Relaxed structures from a DFT study of Ti on Y's site in Y2O3 (Ia-3)

They can include metastable forms and reference structures, such as a clean host or a free molecule. Learned potentials proposed many of the starting structures, and made any amorphous part.

A periodic cell (O96TiY63, charge -3, atomic moments summing to 2.6 μB), relaxed in r2SCAN:
160
Lattice="-10.6087 -10.6087 0 -10.6087 0 -10.6087 0 -10.6087 -10.6087" pbc="T T T"
Y -15.907 -15.89 -21.198
Ti -10.62 -10.603 -21.197
O -12.039 -11.987 -20.204
O -14.839 -14.395 -19.823
O -17.258 -16.949 -19.717
Y -12.867 -10.64 -18.588
Y -13.591 -15.921 -18.538
Y -10.677 -7.906 -18.294
Y -15.911 -13.266 -18.216
O -17.288 -14.869 -17.392
O -14.516 -11.677 -17.423
O -9.252 -9.562 -17.387
O -16.98 -19.721 -17.27
O -14.851 -17.417 -17.263
O -11.635 -12.107 -17.285
O -19.738 -17.282 -16.951
O -12.125 -9.224 -16.963
O -14.417 -14.542 -16.937
Y -15.905 -15.933 -15.906
Y -10.6 -15.891 -15.909
Y -18.58 -13.569 -15.881
Y -13.256 -12.912 -15.912
Y -10.615 -10.585 -15.919
Y -5.334 -10.619 -15.906
Y -7.984 -8.299 -15.921
Y -10.603 -5.295 -15.877
Y -13.196 -18.275 -15.811
O -14.53 -19.837 -14.904
O -17.415 -17.294 -14.867
O -12.096 -14.503 -14.867
O -9.12 -11.978 -14.861
O -14.429 -9.241 -14.855
O -11.598 -17.301 -14.527
O -16.956 -14.426 -14.534
O -14.864 -12.11 -14.54
O -9.585 -9.111 -14.517
O -11.652 -6.802 -14.493
O -14.532 -16.958 -14.395
O -19.836 -14.84 -14.381
O -9.225 -14.845 -14.411
O -11.984 -11.645 -14.41
O -6.719 -9.567 -14.407
Y -15.913 -18.577 -13.592
Y -10.612 -13.266 -13.587
Y -18.226 -15.91 -13.258
Y -12.905 -15.91 -13.254
Y -13.606 -10.606 -13.253
Y -8.312 -10.606 -13.251
Y -2.92 -10.517 -13.276
Y -12.928 -5.308 -13.246
Y -10.725 -18.677 -12.923
Y -15.921 -13.264 -12.915
Y -5.288 -13.234 -12.907
Y -10.617 -7.956 -12.896
O -9.247 -17.009 -12.106
O -14.544 -14.86 -12.095
O -17.312 -11.724 -12.114
O -6.687 -11.634 -12.091
O -11.972 -9.576 -12.092
O -9.238 -6.347 -12.092
O -11.66 -14.434 -11.966
O -9.571 -12.102 -11.974
O -14.8 -9.096 -11.988
O -4.234 -9.086 -11.972
O -6.374 -6.801 -11.986
O -11.643 -3.826 -11.969
O -11.965 -20.32 -11.874
O -20.232 -12.027 -11.91
O -12.139 -17.331 -11.71
O -17.438 -14.541 -11.653
O -14.44 -11.972 -11.655
O -6.796 -14.504 -11.637
O -3.81 -11.973 -11.643
O -9.115 -9.227 -11.636
O -12.1 -6.684 -11.627
Y -7.932 -18.303 -10.686
Y -16.001 -10.531 -10.672
Y -13.269 -13.592 -10.599
Y -18.605 -12.887 -10.616
Y -7.963 -12.921 -10.594
Y -10.609 -10.609 -10.594
Y -5.266 -10.593 -10.621
Y -13.262 -8.299 -10.59
Y -7.96 -7.607 -10.599
Y -10.616 -5.3 -10.595
Y -5.323 -5.301 -10.611
Y -13.233 -2.957 -10.612
Y -10.661 -16.023 -10.54
Y -2.544 -8.295 -10.483
O -12.103 -11.969 -9.565
O -6.797 -9.232 -9.571
O -3.918 -6.699 -9.611
O -9.115 -3.923 -9.563
O -9.129 -14.54 -9.545
O -17.412 -9.215 -9.483
O -14.402 -6.67 -9.545
O -9.477 -17.428 -9.22
O -14.873 -14.433 -9.236
O -16.989 -12.091 -9.24
O -6.347 -12.097 -9.226
O -0.898 -9.324 -9.23
O -11.642 -9.115 -9.233
O -9.576 -6.796 -9.224
O -9.279 -1.001 -9.167
O -11.996 -14.803 -9.093
O -9.232 -11.646 -9.105
O -14.548 -9.555 -9.123
O -3.9 -9.574 -9.088
O -6.712 -6.343 -9.109
O -11.978 -4.257 -9.098
Y -10.613 -13.254 -8.272
Y -15.912 -7.954 -8.27
Y -5.306 -7.956 -8.314
Y -10.594 -2.619 -8.33
Y -8.29 -15.929 -7.962
Y -18.272 -10.593 -7.97
Y -12.938 -10.611 -7.953
Y -2.944 -5.394 -8.012
Y -7.619 -10.605 -7.946
Y -8.305 -5.295 -7.946
Y -10.611 -7.96 -7.6
Y -5.305 -2.659 -7.63
O -14.555 -11.661 -6.799
O -9.244 -9.562 -6.771
O -11.974 -6.347 -6.777
O -6.68 -4.266 -6.789
O -9.558 -14.407 -6.655
O -11.668 -12.081 -6.66
O -6.347 -9.123 -6.709
O -4.264 -6.818 -6.682
O -1.385 -6.3 -6.675
O -9.548 -3.782 -6.689
O -6.796 -11.99 -6.355
O -12.123 -9.22 -6.407
O -9.11 -6.671 -6.35
O -3.808 -3.945 -6.356
O -6.824 -1.386 -6.365
Y -13.266 -12.937 -5.298
Y -5.289 -10.605 -5.325
Y -7.947 -8.311 -5.299
Y -2.663 -7.609 -5.275
Y -5.29 -5.315 -5.29
Y -7.949 -2.993 -5.295
Y -10.675 -10.537 -5.193
O -9.122 -11.954 -4.207
O -6.811 -6.687 -4.246
O -1.497 -3.935 -4.229
O -6.678 -9.627 -3.908
O -9.488 -9.079 -3.879
O -6.34 -3.808 -3.915
O -4.26 -1.481 -3.923
O -12.007 -11.722 -3.79
O -3.94 -6.357 -3.787
Y -10.602 -13.212 -2.941
Y -5.396 -8.021 -2.934
Y -7.63 -5.311 -2.622
Y -8.276 -10.509 -2.536
O -3.914 -4.233 -1.484
O -6.304 -6.689 -1.371
O -9.321 -9.304 -0.895

A periodic cell (O96TiY63, charge -2, atomic moments summing to 2 μB), relaxed in r2SCAN:
160
Lattice="-10.6087 -10.6087 0 -10.6087 0 -10.6087 0 -10.6087 -10.6087" pbc="T T T"
O -12.004 -11.906 -20.241
O -14.828 -14.371 -19.833
O -17.277 -16.946 -19.731
Y -13.577 -15.882 -18.565
Y -12.878 -10.608 -18.597
Y -10.591 -7.956 -18.254
Y -15.904 -13.25 -18.222
O -17.29 -14.859 -17.405
O -14.531 -11.649 -17.433
O -9.215 -9.474 -17.398
O -16.946 -19.715 -17.252
O -14.863 -17.392 -17.282
O -11.71 -12.107 -17.314
O -12.088 -9.229 -16.981
O -19.713 -17.257 -16.947
O -14.421 -14.528 -16.95
Y -10.535 -10.662 -15.984
Y -15.884 -21.195 -15.897
Y -13.256 -18.211 -15.902
Y -15.911 -15.901 -15.914
Y -18.566 -13.576 -15.897
Y -13.255 -12.91 -15.918
Y -7.949 -8.277 -15.905
O -17.396 -17.274 -14.853
O -12.106 -14.537 -14.857
O -14.424 -9.227 -14.866
O -14.385 -19.822 -14.831
O -9.093 -11.981 -14.797
O -11.669 -17.421 -14.506
O -16.951 -14.408 -14.534
O -14.859 -12.096 -14.54
O -9.55 -9.112 -14.533
O -11.646 -6.784 -14.534
O -14.534 -16.935 -14.411
O -9.235 -14.85 -14.425
O -19.837 -14.842 -14.403
O -11.968 -11.652 -14.436
O -6.663 -9.543 -14.394
Y -15.894 -18.552 -13.587
Y -10.602 -13.25 -13.597
Y -18.216 -15.892 -13.253
Y -13.585 -10.597 -13.267
Y -8.293 -10.588 -13.252
Y -12.921 -5.293 -13.258
Y -12.91 -15.91 -13.247
Y -2.962 -10.606 -13.222
Y -10.633 -18.591 -12.86
Y -15.909 -13.248 -12.913
Y -5.301 -13.245 -12.919
Y -10.601 -7.945 -12.922
O -9.219 -16.973 -12.113
O -14.529 -14.862 -12.09
O -17.307 -11.705 -12.12
O -6.674 -11.624 -12.091
O -11.96 -9.557 -12.1
O -9.223 -6.332 -12.096
O -11.969 -20.227 -12.021
O -11.648 -14.41 -11.977
O -9.568 -12.087 -11.964
O -20.235 -11.997 -11.958
O -14.797 -9.091 -11.992
O -4.24 -9.1 -11.97
O -6.339 -6.786 -11.976
O -11.631 -3.801 -11.986
O -14.428 -11.965 -11.657
O -12.1 -17.289 -11.629
O -17.409 -14.531 -11.645
O -6.791 -14.491 -11.645
O -3.813 -11.968 -11.632
O -9.11 -9.209 -11.639
O -12.087 -6.664 -11.645
Y -7.903 -18.295 -10.668
Y -15.999 -10.521 -10.658
Ti -10.597 -21.203 -10.609
Y -15.91 -15.894 -10.597
Y -10.582 -15.917 -10.605
Y -5.288 -15.875 -10.596
Y -13.264 -13.583 -10.605
Y -18.598 -12.863 -10.631
Y -7.95 -12.895 -10.607
Y -10.601 -10.591 -10.601
Y -5.293 -10.594 -10.604
Y -13.254 -8.282 -10.602
Y -2.609 -8.327 -10.583
Y -7.954 -7.59 -10.602
Y -10.607 -5.266 -10.591
Y -13.198 -2.941 -10.599
O -9.108 -14.516 -9.566
O -12.095 -11.973 -9.564
O -6.79 -9.214 -9.573
O -14.401 -6.655 -9.552
O -3.795 -6.675 -9.559
O -9.097 -3.885 -9.562
O -17.422 -9.218 -9.47
O -0.986 -9.166 -9.267
O -9.291 -0.872 -9.308
O -9.556 -17.387 -9.238
O -14.86 -14.405 -9.226
O -16.998 -12.088 -9.228
O -6.343 -12.084 -9.229
O -11.641 -9.103 -9.223
O -9.567 -6.78 -9.226
O -11.978 -14.858 -9.112
O -9.223 -11.634 -9.105
O -3.915 -9.553 -9.105
O -14.536 -9.544 -9.122
O -6.677 -6.337 -9.112
O -11.959 -4.213 -9.099
Y -10.602 -13.25 -8.298
Y -15.925 -7.958 -8.283
Y -5.292 -7.938 -8.302
Y -10.503 -2.53 -8.278
Y -8.292 -15.917 -7.97
Y -12.915 -10.593 -7.958
Y -7.601 -10.592 -7.954
Y -18.294 -10.663 -7.903
Y -8.311 -5.29 -7.947
Y -2.99 -5.291 -7.947
Y -10.602 -7.95 -7.6
Y -5.305 -2.623 -7.612
O -14.503 -11.634 -6.792
O -9.224 -9.566 -6.788
O -11.985 -6.352 -6.79
O -1.372 -6.337 -6.796
O -6.688 -4.245 -6.807
O -9.559 -14.399 -6.678
O -11.632 -12.086 -6.679
O -6.338 -9.101 -6.706
O -4.256 -6.784 -6.676
O -9.623 -3.905 -6.694
O -6.797 -11.98 -6.361
O -12.094 -9.222 -6.341
O -9.111 -6.7 -6.346
O -3.808 -3.91 -6.342
O -6.683 -1.367 -6.291
Y -8.016 -2.932 -5.388
Y -10.604 -15.894 -5.301
Y -13.248 -12.901 -5.3
Y -10.585 -10.599 -5.279
Y -5.288 -10.6 -5.321
Y -7.948 -8.307 -5.295
Y -2.652 -7.616 -5.293
Y -10.6 -5.32 -5.282
Y -5.311 -5.289 -5.281
O -6.808 -6.679 -4.255
O -9.096 -11.957 -4.234
O -1.485 -3.904 -4.25
O -6.692 -9.611 -3.907
O -9.566 -9.088 -3.89
O -6.35 -3.786 -3.932
O -4.227 -1.478 -3.906
O -11.977 -11.631 -3.815
O -3.931 -6.344 -3.798
Y -10.593 -13.2 -2.964
Y -5.385 -8.006 -2.938
Y -7.605 -5.275 -2.655
Y -8.279 -10.496 -2.542
O -3.901 -4.217 -1.485
O -6.296 -6.676 -1.376
O -9.32 -9.271 -0.896

A periodic cell (O96TiY63, atomic moments summing to 0.9 μB), relaxed in r2SCAN:
160
Lattice="-10.6087 -10.6087 0 -10.6087 0 -10.6087 0 -10.6087 -10.6087" pbc="T T T"
O -12.004 -11.925 -20.27
O -14.859 -14.404 -19.847
O -17.3 -16.962 -19.727
Y -13.601 -15.901 -18.569
Y -12.875 -10.625 -18.604
Y -15.914 -13.258 -18.223
Y -10.595 -7.98 -18.248
O -17.295 -14.867 -17.404
O -14.525 -11.651 -17.422
O -9.23 -9.569 -17.397
O -16.961 -19.726 -17.3
O -14.867 -17.403 -17.295
O -11.646 -12.103 -17.316
O -19.727 -17.299 -16.962
O -14.423 -14.533 -16.959
O -12.103 -9.234 -16.992
Y -13.259 -18.222 -15.914
Y -15.915 -15.915 -15.915
Y -18.569 -13.601 -15.902
Y -13.261 -12.914 -15.926
Y -10.612 -10.608 -15.917
Y -7.954 -8.302 -15.913
O -14.405 -19.846 -14.859
O -17.404 -17.294 -14.868
O -12.107 -14.538 -14.873
O -9.12 -11.986 -14.871
O -14.417 -9.232 -14.872
O -11.651 -17.421 -14.525
O -16.959 -14.423 -14.534
O -14.872 -12.107 -14.539
O -9.568 -9.117 -14.535
O -11.652 -6.8 -14.539
O -14.534 -16.959 -14.423
O -19.846 -14.859 -14.405
O -9.232 -14.873 -14.417
O -11.991 -11.652 -14.43
O -6.679 -9.565 -14.417
Y -15.902 -18.569 -13.601
Y -10.612 -13.262 -13.61
Y -18.222 -15.913 -13.259
Y -12.915 -15.924 -13.261
Y -13.609 -10.612 -13.263
Y -8.303 -10.609 -13.261
Y -12.916 -5.305 -13.263
Y -2.97 -10.623 -13.237
Y -10.628 -18.604 -12.876
Y -15.924 -13.261 -12.915
Y -5.305 -13.263 -12.915
Y -10.608 -7.957 -12.915
O -9.234 -16.993 -12.102
O -14.538 -14.872 -12.107
O -17.314 -11.645 -12.104
O -6.683 -11.65 -12.101
O -11.988 -9.569 -12.104
O -9.232 -6.347 -12.098
O -11.93 -20.264 -12.009
O -11.652 -14.429 -11.992
O -9.569 -12.104 -11.989
O -14.87 -9.12 -11.986
O -4.227 -9.116 -11.984
O -6.345 -6.801 -11.985
O -11.648 -3.82 -11.987
O -20.264 -12.011 -11.93
O -17.421 -14.525 -11.651
O -6.801 -14.539 -11.652
O -14.428 -11.991 -11.652
O -12.104 -17.314 -11.646
O -3.821 -11.987 -11.647
O -9.114 -9.229 -11.649
O -12.1 -6.683 -11.65
Y -7.98 -18.249 -10.594
Y -10.608 -15.916 -10.613
Y -13.262 -13.61 -10.612
Y -18.603 -12.876 -10.627
Y -7.957 -12.915 -10.608
Y -15.915 -10.612 -10.608
Y -10.609 -10.609 -10.609
Y -5.302 -10.605 -10.609
Y -13.26 -8.303 -10.609
Y -2.614 -8.342 -10.591
Y -7.956 -7.607 -10.605
Y -10.609 -5.301 -10.605
Y -5.304 -5.304 -10.609
Y -13.237 -2.969 -10.624
O -9.117 -14.534 -9.568
O -12.104 -11.988 -9.569
O -17.397 -9.23 -9.57
O -6.789 -9.226 -9.565
O -14.417 -6.678 -9.566
O -3.797 -6.692 -9.566
O -9.113 -3.903 -9.571
O -0.954 -9.207 -9.288
O -9.569 -17.397 -9.231
O -14.872 -14.417 -9.232
O -16.991 -12.101 -9.234
O -6.348 -12.097 -9.232
O -11.649 -9.114 -9.229
O -9.566 -6.788 -9.226
O -9.287 -0.954 -9.208
O -11.986 -14.87 -9.12
O -9.229 -11.649 -9.114
O -14.534 -9.567 -9.117
O -3.904 -9.572 -9.113
O -6.68 -6.345 -9.111
O -11.984 -4.223 -9.116
Y -10.609 -13.261 -8.303
Y -15.913 -7.954 -8.302
Y -5.293 -7.956 -8.303
Y -10.589 -2.613 -8.342
Y -8.302 -15.913 -7.954
Y -18.248 -10.594 -7.98
Y -12.915 -10.608 -7.957
Y -7.608 -10.605 -7.955
Y -8.303 -5.293 -7.956
Y -2.995 -5.304 -7.959
Y -10.605 -7.955 -7.608
Y -5.316 -2.648 -7.617
O -14.539 -11.652 -6.801
O -9.226 -9.565 -6.788
O -1.371 -6.358 -6.813
O -11.985 -6.345 -6.801
O -6.684 -4.259 -6.794
O -9.566 -14.417 -6.679
O -11.65 -12.1 -6.683
O -6.346 -9.111 -6.679
O -4.259 -6.795 -6.684
O -9.566 -3.796 -6.692
O -3.814 -3.923 -6.35
O -6.813 -1.371 -6.359
O -6.8 -11.985 -6.346
O -12.098 -9.231 -6.347
O -9.111 -6.68 -6.345
Y -13.264 -12.916 -5.305
Y -10.605 -10.609 -5.301
Y -5.304 -10.609 -5.304
Y -7.956 -8.303 -5.292
Y -2.649 -7.617 -5.316
Y -10.609 -5.304 -5.305
Y -5.303 -5.303 -5.302
Y 0 -5.304 -5.305
Y -7.959 -2.995 -5.304
Y -5.304 0 -5.304
O -6.795 -6.684 -4.258
O -1.491 -3.918 -4.256
O -9.115 -11.984 -4.226
O -9.571 -9.114 -3.902
O -6.35 -3.814 -3.923
O -4.256 -1.491 -3.918
O -11.987 -11.648 -3.82
O -6.693 -9.566 -3.796
O -3.923 -6.35 -3.814
Y -10.623 -13.237 -2.969
Y -5.304 -7.959 -2.995
Y -8.342 -10.592 -2.613
Y -7.617 -5.316 -2.648
O -3.918 -4.255 -1.491
O -6.359 -6.813 -1.371
O -9.213 -9.292 -0.949
Y -5.304 -5.304 0
Ti -0.001 -0.001 0

A periodic cell (O48TiY31, charge +1), relaxed in HSE06:
80
Lattice="0 0 -10.6087 0 10.6087 0 10.6087 0 0" pbc="T T T"
Ti 0.002 0.014 -10.603
Y 7.987 2.252 -10.595
Y 2.643 2.991 -10.569
O 9.269 9.328 -9.763
O 3.846 1.389 -9.572
O 6.822 3.91 -9.572
O 1.484 6.737 -9.576
O 9.774 1.328 -9.339
O 1.273 9.771 -9.279
O 1.038 3.847 -9.222
O 6.357 6.815 -9.247
O 4.194 9.127 -9.237
O 6.738 1.036 -9.125
O 3.919 4.258 -9.118
O 9.233 6.41 -9.13
Y 0.017 7.992 -8.36
Y 5.325 2.662 -8.306
Y 2.989 0.042 -7.969
Y 7.616 5.32 -7.963
Y 8.353 10.583 -7.994
Y 2.304 5.328 -7.949
Y 0.042 2.644 -7.618
Y 5.288 7.961 -7.621
O 1.388 1.04 -6.764
O 9.243 4.25 -6.818
O 3.917 6.361 -6.789
O 6.696 9.569 -6.826
O 4.258 1.493 -6.69
O 6.36 3.821 -6.693
O 1.038 6.823 -6.7
O 9.573 9.122 -6.737
O 9.124 1.375 -6.419
O 1.491 3.921 -6.353
O 6.784 6.69 -6.362
O 3.793 9.243 -6.362
Y 10.606 0 -5.307
Y 2.661 2.304 -5.285
Y 7.96 2.99 -5.321
Y 5.302 5.303 -5.308
Y 10.606 5.307 -5.307
Y 2.647 7.618 -5.291
Y 7.946 8.301 -5.329
Y 5.303 10.607 -5.306
O 6.814 1.363 -4.253
O 3.82 3.917 -4.251
O 9.112 6.686 -4.259
O 1.481 9.235 -4.202
O 1.034 1.485 -3.872
O 9.569 3.785 -3.913
O 4.248 6.786 -3.922
O 6.35 9.113 -3.924
O 3.91 1.039 -3.789
O 6.689 4.248 -3.826
O 1.363 6.358 -3.796
O 9.219 9.567 -3.848
Y 5.319 2.647 -2.994
Y 10.569 7.967 -2.989
Y 2.99 5.29 -2.65
Y 8.3 5.281 -2.664
Y 2.249 0.016 -2.619
Y 7.619 10.567 -2.645
Y 10.584 2.617 -2.256
Y 5.28 7.947 -2.308
O 1.373 4.193 -1.486
O 6.685 6.351 -1.498
O 3.873 9.576 -1.489
O 6.41 1.483 -1.377
O 4.249 3.793 -1.368
O 9.566 6.761 -1.391
O 9.329 0.843 -1.337
O 0.852 9.268 -1.286
O 9.121 3.872 -1.037
O 3.784 6.697 -1.042
O 6.76 9.22 -1.044
O 1.327 1.274 -0.835
Y -0.001 5.305 -0.004
Y 5.304 5.304 -0.003
Y 7.966 7.621 -0.043
Y 2.614 8.355 -0.027
Y 5.303 10.607 -0.002

A periodic cell (O48TiY31, net moment 1 μB), relaxed in HSE06:
80
Lattice="0 0 -10.6087 0 10.6087 0 10.6087 0 0" pbc="T T T"
Y 7.996 2.258 -10.594
Y 2.633 2.982 -10.596
O 9.212 9.289 -9.67
O 3.829 1.384 -9.569
O 6.81 3.918 -9.569
O 1.488 6.708 -9.577
O 9.66 1.402 -9.286
O 1.041 3.831 -9.227
O 6.353 6.811 -9.239
O 4.226 9.124 -9.235
O 1.323 9.662 -9.211
O 6.707 1.034 -9.122
O 3.92 4.256 -9.117
O 9.231 6.384 -9.127
Y 0.017 7.997 -8.354
Y 5.317 2.654 -8.31
Y 2.981 0.014 -7.977
Y 2.3 5.318 -7.957
Y 7.613 5.314 -7.966
Y 8.35 10.594 -8
Y 0.014 2.635 -7.629
Y 5.292 7.964 -7.616
O 1.383 1.042 -6.78
O 9.235 4.256 -6.813
O 3.92 6.353 -6.792
O 6.69 9.565 -6.815
O 4.256 1.495 -6.69
O 6.352 3.819 -6.69
O 1.041 6.812 -6.694
O 9.572 9.119 -6.712
O 9.122 1.376 -6.384
O 1.494 3.922 -6.354
O 6.789 6.688 -6.357
O 3.797 9.236 -6.355
Y 5.303 0 -5.307
Y 10.608 -0.001 -5.308
Y 2.653 2.301 -5.293
Y 7.962 2.995 -5.318
Y -0.001 5.304 -5.306
Y 5.304 5.304 -5.306
Y 2.644 7.613 -5.296
Y 7.952 8.307 -5.32
O 6.809 1.373 -4.258
O 3.817 3.921 -4.258
O 9.113 6.686 -4.261
O 1.483 9.232 -4.229
O 1.034 1.488 -3.902
O 9.565 3.796 -3.92
O 4.254 6.79 -3.923
O 6.35 9.114 -3.924
O 3.916 1.042 -3.8
O 6.686 4.254 -3.82
O 1.372 6.353 -3.801
O 9.224 9.566 -3.834
Y 5.313 2.644 -2.997
Y 10.592 7.973 -2.984
Y 8.306 5.292 -2.658
Y 2.257 0.015 -2.613
Y 2.994 5.293 -2.647
Y 7.625 10.593 -2.637
Y 10.59 2.611 -2.26
Y 5.291 7.953 -2.304
O 1.375 4.225 -1.487
O 6.687 6.351 -1.496
O 3.9 9.573 -1.492
O 9.283 0.946 -1.403
O 6.381 1.484 -1.379
O 4.254 3.798 -1.375
O 9.565 6.777 -1.387
O 0.947 9.205 -1.328
O 9.117 3.9 -1.038
O 3.796 6.691 -1.045
O 6.777 9.225 -1.044
O 1.395 1.32 -0.944
Y 5.303 0 -0.003
Y 5.302 5.304 -0.002
Y 10.608 5.304 -0.003
Y 7.973 7.627 -0.019
Y 2.61 8.351 -0.019
Ti 10.607 10.608 -0.003

A periodic cell (O48TiY31, charge -1, net moment 2 μB), relaxed in HSE06:
80
Lattice="0 0 -10.6087 0 10.6087 0 10.6087 0 0" pbc="T T T"
Y 7.989 2.277 -10.606
Y 2.625 2.976 -10.608
O 3.824 1.384 -9.568
O 6.795 3.923 -9.565
O 1.489 6.684 -9.572
O 9.123 9.229 -9.568
O 9.543 1.499 -9.224
O 1.042 3.827 -9.227
O 6.351 6.8 -9.233
O 4.259 9.124 -9.229
O 6.682 1.038 -9.123
O 3.925 4.261 -9.116
O 9.227 6.349 -9.128
O 1.382 9.56 -9.132
Y 5.307 2.648 -8.31
Y 0.004 7.993 -8.34
Y 2.972 0.003 -7.984
Y 2.297 5.306 -7.959
Y 7.612 5.306 -7.966
Y 8.34 10.607 -7.998
Y 10.608 2.629 -7.636
Y 5.304 7.968 -7.614
O 1.381 1.045 -6.784
O 9.229 4.256 -6.802
O 3.924 6.351 -6.797
O 6.686 9.566 -6.801
O 4.258 1.494 -6.685
O 6.349 3.815 -6.686
O 1.045 6.799 -6.69
O 9.573 9.121 -6.69
O 6.793 6.683 -6.354
O 3.806 9.23 -6.357
O 9.125 1.382 -6.348
O 1.493 3.924 -6.348
Y 5.302 -0.001 -5.306
Y 10.607 0 -5.306
Y 2.649 2.297 -5.3
Y 7.963 2.995 -5.308
Y 5.302 5.303 -5.308
Y 10.607 5.305 -5.307
Y 2.644 7.613 -5.304
Y 7.959 8.311 -5.316
O 6.799 1.377 -4.259
O 3.812 3.925 -4.259
O 9.112 6.684 -4.264
O 1.48 9.227 -4.267
O 1.035 1.488 -3.924
O 9.562 3.81 -3.925
O 4.258 6.793 -3.928
O 6.35 9.113 -3.928
O 3.919 1.043 -3.812
O 6.682 4.258 -3.817
O 1.377 6.35 -3.812
O 9.225 9.562 -3.829
Y 5.304 2.642 -3
Y 0 7.979 -2.978
Y 8.31 5.3 -2.654
Y 2.267 -0.001 -2.616
Y 2.995 5.305 -2.646
Y 7.634 10.606 -2.63
Y 10.601 2.614 -2.273
Y 5.297 7.961 -2.303
O 9.224 1.047 -1.482
O 1.379 4.258 -1.487
O 6.682 6.349 -1.499
O 3.925 9.572 -1.489
O 6.346 1.482 -1.384
O 4.254 3.807 -1.381
O 9.563 6.782 -1.387
O 1.062 9.111 -1.389
O 1.485 1.38 -1.048
O 9.119 3.925 -1.04
O 3.813 6.685 -1.047
O 6.783 9.224 -1.047
Y 5.304 -0.001 -0.002
Ti 10.606 -0.001 -0.003
Y 0 5.305 -0.003
Y 5.304 5.303 -0.003
Y 7.981 7.632 -0.004
Y 2.616 8.331 -0.009

A periodic cell (O48TiY31, charge -2, net moment 1 μB), relaxed in HSE06:
80
Lattice="0 0 -10.6087 0 10.6087 0 10.6087 0 0" pbc="T T T"
Y 7.991 2.266 -10.589
Y 0.011 5.306 -10.598
Y 5.306 5.33 -10.599
O 6.815 3.93 -9.556
O 1.499 6.718 -9.573
O 9.208 9.291 -9.648
O 3.795 1.38 -9.487
O 9.623 1.421 -9.272
O 1.304 9.728 -9.31
O 1.037 3.825 -9.241
O 6.383 6.825 -9.23
O 4.204 9.119 -9.236
O 6.683 1.051 -9.131
O 3.929 4.25 -9.135
O 9.243 6.372 -9.118
Y 5.292 2.64 -8.299
Y 0.096 8.06 -8.288
Y 2.289 5.289 -7.971
Y 7.627 5.316 -7.96
Y 8.329 10.597 -8.004
Y 2.925 10.54 -7.912
Y 0.01 2.632 -7.639
Y 5.298 7.968 -7.62
O 1.386 1.106 -6.788
O 9.221 4.237 -6.796
O 3.908 6.346 -6.816
O 6.707 9.556 -6.83
O 4.263 1.482 -6.685
O 6.345 3.81 -6.679
O 0.979 6.687 -6.702
O 9.506 9.101 -6.717
O 9.123 1.361 -6.384
O 1.491 3.911 -6.351
O 6.782 6.676 -6.35
O 3.921 9.217 -6.315
Y 2.576 7.675 -5.39
Y 0.083 10.53 -5.367
Y 5.333 0.004 -5.321
Y 2.656 2.292 -5.3
Y 7.945 2.976 -5.296
Y 0 5.279 -5.294
Y 5.287 5.301 -5.293
Y 7.957 8.297 -5.317
O 3.8 3.914 -4.25
O 9.106 6.672 -4.251
O 6.813 1.369 -4.231
O 1.516 9.233 -4.17
O 3.923 0.991 -3.904
O 1.048 1.49 -3.899
O 9.54 3.782 -3.906
O 4.256 6.797 -3.938
O 6.377 9.111 -3.922
O 6.669 4.259 -3.807
O 1.364 6.365 -3.818
O 9.245 9.551 -3.847
Y 0.007 7.993 -2.976
Y 5.223 2.582 -2.933
Y 3.001 5.324 -2.661
Y 8.292 5.289 -2.65
Y 2.316 0.094 -2.557
Y 7.647 10.59 -2.633
Y 10.585 2.607 -2.264
Y 5.296 7.956 -2.314
O 1.387 4.228 -1.508
O 6.701 6.369 -1.483
O 3.9 9.507 -1.508
O 9.264 0.956 -1.414
O 6.435 1.498 -1.383
O 4.311 3.926 -1.383
O 9.575 6.783 -1.381
O 0.957 9.209 -1.34
O 9.123 3.91 -1.032
O 3.799 6.705 -1.043
O 6.77 9.24 -1.045
O 1.287 1.328 -0.902
Y 5.213 0.077 -0.064
Y 2.7 2.917 -0.069
Ti 0.005 0.002 -0.012
Y 7.997 7.65 -0.002
Y 2.61 8.351 -0.029

A periodic cell (O48TiY31, charge -3), relaxed in HSE06:
80
Lattice="0 0 -10.6087 0 10.6087 0 10.6087 0 0" pbc="T T T"
Ti 10.603 0.003 -10.605
Y 8.064 2.308 -10.51
Y 10.544 5.188 -10.549
O 6.707 3.918 -9.624
O 1.48 6.681 -9.574
O 9.194 9.245 -9.638
O 3.815 1.385 -9.518
O 9.72 1.284 -9.272
O 6.377 6.808 -9.251
O 4.227 9.124 -9.263
O 1.138 3.789 -9.247
O 1.333 9.619 -9.199
O 6.705 1.044 -9.137
O 3.929 4.266 -9.142
O 9.231 6.427 -9.109
Y 5.314 2.654 -8.323
Y 0.018 7.993 -8.341
Y 2.951 0.015 -7.988
Y 7.687 5.197 -8.023
Y 2.317 5.297 -7.986
Y 8.345 10.58 -8.011
Y 10.535 2.702 -7.709
Y 5.31 7.941 -7.65
O 6.693 9.529 -6.851
O 1.35 1.054 -6.783
O 3.938 6.339 -6.809
O 4.242 1.485 -6.725
O 6.362 3.785 -6.695
O 9.236 4.301 -6.68
O 1.071 6.832 -6.697
O 9.567 9.132 -6.695
O 9.083 1.395 -6.455
O 1.49 3.94 -6.381
O 6.81 6.659 -6.371
O 3.796 9.216 -6.401
Y 5.299 10.602 -5.352
Y 2.642 2.292 -5.334
Y 0.019 5.326 -5.296
Y 5.34 5.274 -5.319
Y 2.649 7.643 -5.3
Y 7.962 8.287 -5.329
Y 10.543 0.091 -5.234
Y 8.024 2.944 -5.207
O 6.678 1.377 -4.305
O 3.807 3.911 -4.277
O 9.127 6.705 -4.26
O 1.486 9.259 -4.23
O 6.36 9.118 -3.962
O 3.898 0.968 -3.939
O 1.115 1.523 -3.894
O 9.63 3.916 -3.903
O 4.271 6.79 -3.946
O 6.689 4.25 -3.809
O 1.396 6.396 -3.801
O 9.221 9.498 -3.819
Y 5.213 2.565 -2.953
Y 0.006 7.993 -2.968
Y 7.694 0.095 -2.697
Y 2.986 5.293 -2.654
Y 8.312 5.303 -2.666
Y 2.332 0.099 -2.56
Y 10.501 2.54 -2.328
Y 5.319 7.974 -2.328
O 1.367 4.209 -1.51
O 6.693 6.383 -1.509
O 3.905 9.499 -1.524
O 6.46 1.537 -1.396
O 4.289 3.921 -1.406
O 9.571 6.763 -1.371
O 9.275 0.889 -1.297
O 0.982 9.191 -1.327
O 9.091 3.88 -1.118
O 3.787 6.705 -1.066
O 6.782 9.259 -1.074
O 1.296 1.301 -0.91
Y 5.255 0.091 -0.113
Y 2.684 2.917 -0.107
Y 5.298 5.327 -0.016
Y 7.979 7.654 -0.031
Y 2.613 8.325 -0.027
